Relaxed structures: Ti2N

In Ti2N, one Ti atom in 20 was replaced by Al, Ge or Sr. All runs used one cell of 30 atoms, in which the atoms and the lattice relaxed.

Ti2N (I41/amd), relaxed in r2SCAN+D3(BJ):
{"group": "I4_1/amd", "origin": 2, "cell": {"a": 4.111, "c": 8.789}, "sites": [["N", "4b", 0, 0.25, 0.375], ["Ti", "8e", 0, 0.25, 0.1429]]}

Al substituting for Ti in Ti2N (I41/amd), 1 in 20, relaxed in r2SCAN:
30
Lattice="6.187 2.0589 -4.407 -6.187 -2.0589 -4.407 -2.0625 6.1773 4.407" pbc="T T T"
N -2.064 0.003 -6.599
Ti 0 0 -6.427
Ti -2.053 -0.016 -4.553
Ti -2.058 4.16 -4.586
N -4.134 -0.005 -4.414
N 0 4.126 -4.408
N 0 0 -4.329
Ti -4.125 2.059 -4.267
Ti -0.02 2.077 -4.279
Ti 4.116 2.064 -4.231
Ti -4.155 0 -2.371
Ti -4.095 4.118 -2.371
Ti 0.007 4.112 -2.356
Ti 4.117 4.124 -2.356
Al 0 0 -2.286
N 0.001 2.005 -2.232
N -4.125 2.059 -2.219
N 0.002 6.174 -2.192
Ti -2.055 2.001 -2.058
Ti 2.057 2.002 -2.05
Ti -6.194 2.117 -2.058
Ti 2.067 6.235 -2.05
Ti -0.005 2.017 -0.179
Ti -4.125 2.059 -0.17
Ti -0.01 6.193 -0.146
N -2.062 2.052 -0.001
N 2.071 6.182 -0.007
Ti -2.042 4.101 0.128
Ti -6.179 4.113 0.176
N -2.064 4.173 2.175

Al substituting for Ti in Ti2N (I41/amd), 1 in 20, relaxed in PBEsol:
30
Lattice="6.1526 2.0492 -4.3694 -6.1526 -2.0492 -4.3694 -2.051 6.1478 4.3694" pbc="T T T"
N -2.051 0.001 -6.543
Ti 0 0 -6.374
Ti -2.04 -0.013 -4.514
Ti -2.047 4.132 -4.544
N -4.108 -0.003 -4.376
N 0 4.107 -4.373
N 0 0 -4.299
Ti -4.102 2.049 -4.23
Ti -0.015 2.068 -4.241
Ti 4.098 2.053 -4.197
Ti -4.13 0.001 -2.35
Al 0 0 -2.255
Ti -4.074 4.098 -2.35
Ti 0.009 4.096 -2.339
Ti 4.093 4.101 -2.339
N -4.102 2.049 -2.2
N 0.002 2.008 -2.211
N 0 6.147 -2.173
Ti -2.044 1.999 -2.041
Ti 2.047 1.996 -2.033
Ti -6.159 2.1 -2.041
Ti 2.055 6.201 -2.033
Ti -4.102 2.049 -0.168
Ti -0.004 2.016 -0.175
Ti -0.011 6.161 -0.145
N -2.051 2.041 -0.003
N 2.057 6.151 -0.006
Ti -2.036 4.08 0.128
Ti -6.149 4.095 0.172
N -2.053 4.14 2.158

Al substituting for Ti in Ti2N (I41/amd), 1 in 20, relaxed in r2SCAN+D3(BJ):
30
Lattice="6.1595 2.0495 -4.3778 -6.1595 -2.0495 -4.3778 -2.0534 6.149 4.3778" pbc="T T T"
N -2.055 0.004 -6.555
Ti 0 0 -6.39
Ti -2.043 -0.017 -4.517
Ti -2.049 4.145 -4.549
N -4.115 -0.004 -4.385
N 0 4.106 -4.378
N 0 0 -4.3
Ti -0.022 2.067 -4.258
Ti -4.106 2.05 -4.246
Ti 4.097 2.055 -4.209
Ti -4.137 0 -2.348
Al 0 0 -2.264
Ti -4.076 4.099 -2.348
Ti 0.008 4.091 -2.333
Ti 4.098 4.108 -2.333
N -4.106 2.05 -2.204
N 0.001 1.993 -2.217
N 0.002 6.145 -2.177
Ti -2.046 1.99 -2.052
Ti -6.167 2.11 -2.052
Ti 2.047 1.991 -2.044
Ti 2.059 6.208 -2.044
Ti -4.106 2.05 -0.162
Ti -0.005 2.004 -0.171
Ti -0.01 6.166 -0.139
N -2.053 2.043 -0.001
N 2.062 6.153 -0.007
Ti -2.031 4.082 0.12
Ti -6.15 4.094 0.169
N -2.054 4.156 2.16

Al substituting for Ti in Ti2N (I41/amd), 1 in 20, relaxed in HSE06:
30
Lattice="6.1485 2.0495 -4.39 -6.1485 -2.0495 -4.39 -2.048 6.144 4.39" pbc="T T T"
N -2.053 -0.001 -6.573
Ti 0 0 -6.401
Ti -2.042 4.133 -4.576
Ti -2.037 -0.015 -4.544
N -4.107 -0.005 -4.396
N 0.002 4.103 -4.391
N 0 0 -4.315
Ti -0.016 2.067 -4.252
Ti -4.098 2.047 -4.244
Ti 4.088 2.056 -4.207
Ti -4.126 -0.001 -2.371
Ti -4.07 4.095 -2.371
Ti 0.014 4.096 -2.356
Ti 4.086 4.098 -2.356
Al 0 0 -2.271
N -4.098 2.047 -2.213
N 0.003 2 -2.222
N 0.005 6.145 -2.183
Ti -2.039 1.993 -2.044
Ti 2.043 1.991 -2.033
Ti -6.157 2.101 -2.044
Ti 2.057 6.203 -2.033
Ti -4.098 2.047 -0.181
Ti -0.006 2.011 -0.186
Ti -0.011 6.159 -0.154
N -2.05 2.041 -0.001
N 2.059 6.149 -0.006
Ti -2.032 4.077 0.138
Ti -6.136 4.088 0.183
N -2.051 4.144 2.168

Ge substituting for Ti in Ti2N (I41/amd), 1 in 20, relaxed in r2SCAN:
30
Lattice="6.1309 2.0916 -4.4494 -6.1309 -2.0916 -4.4494 -2.0427 6.2718 4.4494" pbc="T T T"
N -2.065 -0.042 -6.699
Ti 0 0 -6.585
Ti -2.027 -0.025 -4.64
N 0 0 -4.573
Ti -2.022 4.051 -4.617
N -4.099 0.018 -4.472
N 0.016 4.155 -4.463
Ti 0.024 2.042 -4.277
Ti -4.087 2.09 -4.305
Ti 4.158 2.086 -4.311
Ti -4.184 0.02 -2.433
Ti 4.02 4.109 -2.434
Ti -3.99 4.16 -2.433
Ti 0.069 4.254 -2.434
N -4.087 2.09 -2.255
N -0.001 2.25 -2.244
N 0.022 6.313 -2.249
Ti 2 1.943 -2.078
Ti -2.003 1.952 -2.088
Ti -6.171 2.228 -2.088
Ti 2.088 6.421 -2.078
Ge 0 0 -1.553
Ti -4.087 2.09 -0.227
Ti -0.02 2.221 -0.168
Ti -0.015 6.297 -0.191
N -2.059 2.117 -0.014
N 2.056 6.253 -0.022
Ti -6.201 4.186 0.138
Ti -2.066 4.23 0.173
N -2.041 4.021 2.205

Ge substituting for Ti in Ti2N (I41/amd), 1 in 20, relaxed in PBEsol:
30
Lattice="6.1157 2.0639 -4.3955 -6.1157 -2.0639 -4.3955 -2.0416 6.2005 4.3955" pbc="T T T"
N -2.051 -0.026 -6.611
Ti 0 0 -6.486
Ti -2.017 -0.025 -4.576
N 0 0 -4.462
Ti -2.029 4.014 -4.547
N -4.083 0.009 -4.413
N 0.007 4.115 -4.407
Ti -4.079 2.068 -4.263
Ti 4.158 2.067 -4.254
Ti 0.015 2.037 -4.246
Ti -4.154 0.016 -2.391
Ti -4.003 4.121 -2.391
Ti 4.031 4.083 -2.387
Ti 0.043 4.181 -2.387
N -4.079 2.068 -2.227
N 0.002 2.147 -2.219
N 0.01 6.227 -2.216
Ti -2.011 1.972 -2.062
Ti 2.012 1.95 -2.052
Ti -6.147 2.164 -2.062
Ti 2.063 6.314 -2.052
Ge 0 0 -1.716
Ti -4.079 2.068 -0.204
Ti -0.013 2.187 -0.152
Ti -0.024 6.225 -0.181
N -2.049 2.086 -0.012
N 2.041 6.191 -0.018
Ti -6.2 4.134 0.142
Ti -2.057 4.164 0.15
N -2.044 4.053 2.177

Ge substituting for Ti in Ti2N (I41/amd), 1 in 20, relaxed in r2SCAN+D3(BJ):
30
Lattice="6.111 2.0743 -4.414 -6.111 -2.0743 -4.414 -2.0386 6.2277 4.414" pbc="T T T"
N -2.057 -0.035 -6.643
Ti 0 0 -6.532
Ti -2.021 -0.028 -4.592
Ti -2.02 4.023 -4.567
N 0 0 -4.518
N -4.085 0.015 -4.435
N 0.012 4.124 -4.425
Ti 0.019 2.031 -4.257
Ti -4.075 2.077 -4.283
Ti 4.158 2.074 -4.283
Ti -4.17 0.02 -2.403
Ti -3.98 4.134 -2.403
Ti 4.01 4.089 -2.399
Ti 0.062 4.213 -2.399
N -4.075 2.077 -2.236
N -0.002 2.2 -2.228
N 0.018 6.262 -2.23
Ti -2.002 1.942 -2.079
Ti 1.998 1.928 -2.069
Ti -6.148 2.211 -2.079
Ti 2.074 6.374 -2.069
Ge 0 0 -1.603
Ti -4.075 2.077 -0.21
Ti -0.019 2.204 -0.153
Ti -0.018 6.256 -0.178
N -2.051 2.103 -0.011
N 2.046 6.213 -0.021
Ti -6.196 4.153 0.131
Ti -2.057 4.197 0.157
N -2.037 4.028 2.186

Ge substituting for Ti in Ti2N (I41/amd), 1 in 20, relaxed in HSE06:
30
Lattice="6.0857 2.0875 -4.4287 -6.0857 -2.0875 -4.4287 -2.0269 6.2575 4.4287" pbc="T T T"
N -2.05 -0.048 -6.669
Ti 0 0 -6.549
Ti -2.012 -0.034 -4.622
Ti -2.005 4.051 -4.613
N -4.071 0.023 -4.451
N 0 0 -4.548
N 0.017 4.143 -4.44
Ti -4.056 2.085 -4.274
Ti 4.135 2.08 -4.294
Ti 0.013 2.035 -4.244
Ti -4.155 0.019 -2.43
Ti 3.995 4.089 -2.431
Ti -3.958 4.151 -2.43
Ti 0.064 4.256 -2.431
N -4.056 2.085 -2.243
N -0.003 2.264 -2.23
N 0.023 6.305 -2.24
Ti -1.989 1.955 -2.073
Ti 1.984 1.954 -2.064
Ti -6.124 2.215 -2.073
Ti 2.075 6.391 -2.064
Ge 0 0 -1.537
Ti -4.056 2.085 -0.232
Ti -0.022 2.207 -0.184
Ti -0.015 6.291 -0.193
N -2.043 2.114 -0.011
N 2.044 6.235 -0.022
Ti -6.162 4.177 0.135
Ti -2.04 4.222 0.184
N -2.024 3.994 2.199

Sr substituting for Ti in Ti2N (I41/amd), 1 in 20, relaxed in r2SCAN:
30
Lattice="6.1876 2.1293 -4.4811 -6.1876 -2.1293 -4.4811 -2.0539 6.3624 4.4811" pbc="T T T"
N -2.061 -0.05 -6.742
Ti 0 0 -6.639
Ti -2.022 0.076 -4.699
N 0 0 -4.594
Ti -2.062 4.056 -4.618
N -4.101 0.017 -4.466
N 0 4.268 -4.51
Ti -4.121 2.117 -4.263
Ti 0.086 2.14 -4.303
Ti 3.993 2.087 -4.292
Ti 4.131 4.148 -2.468
Ti 0.003 4.344 -2.468
Ti -4.025 -0.003 -2.416
Ti -4.217 4.236 -2.416
N 0.007 6.412 -2.261
Sr 0 0 -2.159
N -4.121 2.117 -2.233
N 0.016 2.362 -2.213
Ti -6.183 1.949 -2.079
Ti -2.059 2.284 -2.079
Ti 2.07 2.269 -2.043
Ti 2.064 6.223 -2.043
Ti -4.121 2.117 -0.2
Ti -0.032 6.286 -0.218
Ti 0.008 2.306 -0.137
N -2.054 2.095 -0.029
N 2.047 6.345 0.015
Ti -2.139 4.222 0.178
Ti -6.047 4.275 0.189
N -2.07 4.001 2.268

Sr substituting for Ti in Ti2N (I41/amd), 1 in 20, relaxed in PBEsol:
30
Lattice="6.1529 2.1149 -4.4376 -6.1529 -2.1149 -4.4376 -2.0437 6.3232 4.4376" pbc="T T T"
N -2.053 -0.051 -6.675
Ti 0 0 -6.572
Ti -2.013 0.066 -4.649
Ti -2.05 4.037 -4.578
N 0 0 -4.538
N 0 4.238 -4.463
N -4.08 0.016 -4.425
Ti 0.077 2.127 -4.262
Ti 3.98 2.076 -4.254
Ti -4.098 2.104 -4.229
Ti -4.014 0 -2.394
Ti 4.11 4.118 -2.441
Ti -4.182 4.208 -2.394
Ti -0.001 4.32 -2.441
N -4.098 2.104 -2.214
N 0.014 2.343 -2.198
N 0.009 6.374 -2.238
Sr 0 0 -2.125
Ti -6.149 1.954 -2.058
Ti -2.048 2.254 -2.058
Ti 2.056 2.246 -2.027
Ti 2.053 6.193 -2.027
Ti -4.098 2.104 -0.196
Ti -0.031 6.257 -0.212
Ti 0.007 2.286 -0.14
N -2.044 2.085 -0.025
N 2.037 6.307 0.013
Ti -6.024 4.247 0.183
Ti -2.121 4.196 0.175
N -2.057 3.98 2.24

Sr substituting for Ti in Ti2N (I41/amd), 1 in 20, relaxed in r2SCAN+D3(BJ):
30
Lattice="6.1617 2.1179 -4.4488 -6.1617 -2.1179 -4.4488 -2.046 6.33 4.4488" pbc="T T T"
N -2.052 -0.051 -6.692
Ti 0 0 -6.597
Ti -2.014 0.079 -4.655
N 0 0 -4.554
Ti -2.054 4.035 -4.579
N -0.001 4.245 -4.478
N -4.086 0.015 -4.434
Ti 0.088 2.125 -4.28
Ti 3.974 2.078 -4.268
Ti -4.104 2.106 -4.241
Ti -4.007 -0.003 -2.391
Ti 4.113 4.126 -2.443
Ti -4.2 4.215 -2.391
Ti 0.003 4.322 -2.443
N -4.104 2.106 -2.218
N 0.016 2.347 -2.2
N 0.006 6.381 -2.243
Sr 0 0 -2.131
Ti -6.158 1.944 -2.073
Ti -2.049 2.268 -2.073
Ti 2.06 2.254 -2.037
Ti 2.055 6.194 -2.037
Ti -4.104 2.106 -0.193
Ti -0.031 6.25 -0.206
Ti 0.008 2.295 -0.131
N -2.045 2.084 -0.029
N 2.04 6.315 0.015
Ti -2.134 4.205 0.169
Ti -6.02 4.252 0.181
N -2.062 3.983 2.249

Sr substituting for Ti in Ti2N (I41/amd), 1 in 20, relaxed in HSE06:
30
Lattice="6.1507 2.1169 -4.4643 -6.1507 -2.1169 -4.4643 -2.0407 6.3225 4.4643" pbc="T T T"
N -2.05 -0.051 -6.717
Ti 0 0 -6.608
Ti -2.01 0.071 -4.689
N 0 0 -4.585
Ti -2.046 4.041 -4.608
N 0.004 4.245 -4.489
N -4.076 0.019 -4.444
Ti 0.079 2.136 -4.279
Ti 3.98 2.074 -4.27
Ti -4.096 2.103 -4.242
Ti 4.099 4.119 -2.461
Ti 0.011 4.32 -2.461
Ti -4.003 -0.004 -2.417
Ti -4.188 4.21 -2.417
N 0.01 6.374 -2.252
Sr 0 0 -2.171
N -4.096 2.103 -2.225
N 0.014 2.348 -2.207
Ti -6.149 1.942 -2.063
Ti -2.042 2.264 -2.063
Ti 2.054 2.241 -2.025
Ti 2.056 6.198 -2.025
Ti -4.096 2.103 -0.206
Ti -0.031 6.251 -0.225
Ti 0.006 2.282 -0.144
N -2.045 2.077 -0.025
N 2.035 6.304 0.02
Ti -6.021 4.248 0.194
Ti -2.119 4.187 0.185
N -2.055 3.975 2.257
